Relaxed structures: HfZrO4

Films of HfZrO4 with (010) faces were cut to different thicknesses. Each has the bulk's composition, and bare surfaces. Indices refer to the conventional cell of the ordered crystal (Pmmn). On the tetragonal axes of the simpler crystal in which Zr and Hf aren't told apart, (010) is of the type {100}. The in-plane lattice was held at the bulk's, and all atoms relaxed.

The (010) surface of HfZrO4 (Pmmn), 3.5 Å film, relaxed in LDA (VASP):
12
Lattice="10.1894 0 0 0 3.5445 0 0 0 14.7724" pbc="T T F"
O 2.647 0 6.447
O 10.109 0 6.443
O 5.007 0 6.461
O 7.71 0 6.456
Hf 3.827 1.772 6.893
Zr 8.91 1.772 6.891
Zr 1.279 0 7.882
Hf 6.363 0 7.88
O 0.08 1.772 8.329
O 2.48 1.772 8.316
O 5.183 1.772 8.311
O 7.543 1.772 8.325

The (010) surface of HfZrO4 (Pmmn), 5.3 Å film, relaxed in LDA (VASP):
18
Lattice="10.1894 0 0 0 3.5445 0 0 0 16.5447" pbc="T T F"
O 0.067 0 6.53
O 2.74 0 6.458
O 7.807 0 6.463
O 5.159 0 6.556
Hf 3.841 1.772 6.68
Zr 8.922 1.772 6.656
Zr 1.245 0 8.272
Hf 6.335 0 8.272
O 2.543 1.772 8.272
O 5.077 1.772 8.272
O 7.589 1.772 8.272
O 10.163 1.772 8.272
Hf 3.841 1.772 9.865
Zr 8.922 1.772 9.889
O 0.067 0 10.014
O 5.159 0 9.989
O 2.74 0 10.086
O 7.807 0 10.082

The (010) surface of HfZrO4 (Pmmn), 7.1 Å film, relaxed in LDA (VASP):
24
Lattice="10.1894 0 0 0 3.5445 0 0 0 18.3171" pbc="T T F"
O 2.203 0 6.344
O 4.569 0 6.433
O 7.263 0 6.356
O 9.666 0 6.383
Zr 8.406 1.772 6.732
Hf 3.33 1.772 6.758
Zr 0.823 0 7.858
Hf 5.918 0 7.883
O 1.946 1.772 8.155
O 7.011 1.772 8.158
O 4.577 1.772 8.313
O 9.668 1.772 8.299
O 0.521 0 10.018
O 5.612 0 10.004
O 3.179 0 10.159
O 8.243 0 10.162
Hf 4.272 1.772 10.434
Zr 9.367 1.772 10.459
Zr 1.783 0 11.585
Hf 6.859 0 11.559
O 0.524 1.772 11.934
O 5.621 1.772 11.884
O 2.926 1.772 11.961
O 7.986 1.772 11.973
